Relaxed structures: Sc3In2N5

In Sc3In2N5, every Sc atom was replaced by Al, Ga or Y. Each began in the structure of Sc3In2N5, and the atoms and the lattice relaxed within its symmetry.

Y3In2N5 (R-3m), held on the lattice of Sc3In2N5, relaxed in PBEsol (VASP):
{"group": "R-3m", "cell": {"a": 3.222, "c": 39.179}, "sites": [["In", "6c", 0, 0, 0.1989], ["N", "3b", 0, 0, 0.5], ["N", "6c", 0, 0, 0.1025], ["N", "6c", 0, 0, 0.2987], ["Y", "3a", 0, 0, 0], ["Y", "6c", 0, 0, 0.4028]]}
